Relaxed structures: KBr

In strained KBr, one Br atom in 16 was replaced by S, Se or Te. All runs used one cell of 32 atoms, in which the atoms and the lattice normal to the strained plane relaxed.

KBr (R-3m), under -2.4% of biaxial strain in the (111) plane, relaxed in PBE (GPAW):
{"group": "R-3m", "cell": {"a": 4.611, "c": 11.867}, "sites": [["Br", "3b", 0, 0, 0.5], ["K", "3a", 0, 0, 0]]}

KBr (R-3m), under -2.4% of biaxial strain in the (111) plane, relaxed in TPSS (VASP):
{"group": "R-3m", "cell": {"a": 4.611, "c": 12.04}, "sites": [["Br", "3b", 0, 0, 0.5], ["K", "3a", 0, 0, 0]]}

S substituting for Br in KBr (R-3m), under -2.4% of biaxial strain in the (111) plane, 1 in 16, spin-polarized, relaxed in PBE (GPAW):
{"group": "R-3m", "cell": {"a": 18.445, "c": 11.868}, "sites": [["Br", "9d", 0, 0.5, 0.5], ["Br", "18g", 0, 0.2484, 0.5], ["Br", "18h", 0.0837, 0.1674, 0.1656], ["K", "3a", 0, 0, 0], ["K", "9e", 0, 0.5, 0], ["K", "18f", 0, 0.2508, 0], ["K", "18h", 0.082, 0.1641, 0.6675], ["S", "3b", 0, 0, 0.5]]}

Se substituting for Br in KBr (R-3m), under -2.4% of biaxial strain in the (111) plane, 1 in 16, spin-polarized, relaxed in PBE (GPAW):
{"group": "R-3m", "cell": {"a": 18.445, "c": 11.934}, "sites": [["Br", "9d", 0, 0.5, 0.5], ["Br", "18g", 0, 0.2486, 0.5], ["Br", "18h", 0.084, 0.168, 0.1644], ["K", "3a", 0, 0, 0], ["K", "9e", 0, 0.5, 0], ["K", "18f", 0, 0.2511, 0], ["K", "18h", 0.0833, 0.1666, 0.6708], ["Se", "3b", 0, 0, 0.5]]}

Se substituting for Br in KBr (R-3m), under -2.4% of biaxial strain in the (111) plane, 1 in 16, spin-polarized, relaxed in TPSS (VASP):
{"group": "R-3m", "cell": {"a": 18.445, "c": 12.107}, "sites": [["Br", "9d", 0, 0.5, 0.5], ["Br", "18g", 0, 0.2485, 0.5], ["Br", "18h", 0.084, 0.168, 0.1645], ["K", "3a", 0, 0, 0], ["K", "9e", 0, 0.5, 0], ["K", "18f", 0, 0.2511, 0], ["K", "18h", 0.0833, 0.1666, 0.6708], ["Se", "3b", 0, 0, 0.5]]}

Te substituting for Br in KBr (R-3m), under -2.4% of biaxial strain in the (111) plane, 1 in 16, spin-polarized, relaxed in PBE (GPAW):
{"group": "R-3m", "cell": {"a": 18.445, "c": 12.048}, "sites": [["Br", "9d", 0, 0.5, 0.5], ["Br", "18g", 0, 0.2491, 0.5], ["Br", "18h", 0.0843, 0.1686, 0.163], ["K", "3a", 0, 0, 0], ["K", "9e", 0, 0.5, 0], ["K", "18f", 0, 0.2513, 0], ["K", "18h", 0.0853, 0.1706, 0.6757], ["Te", "3b", 0, 0, 0.5]]}

Te substituting for Br in KBr (R-3m), under -2.4% of biaxial strain in the (111) plane, 1 in 16, spin-polarized, relaxed in TPSS (VASP):
{"group": "R-3m", "cell": {"a": 18.445, "c": 12.218}, "sites": [["Br", "9d", 0, 0.5, 0.5], ["Br", "18g", 0, 0.2489, 0.5], ["Br", "18h", 0.0843, 0.1686, 0.163], ["K", "3a", 0, 0, 0], ["K", "9e", 0, 0.5, 0], ["K", "18f", 0, 0.2513, 0], ["K", "18h", 0.0853, 0.1707, 0.6758], ["Te", "3b", 0, 0, 0.5]]}
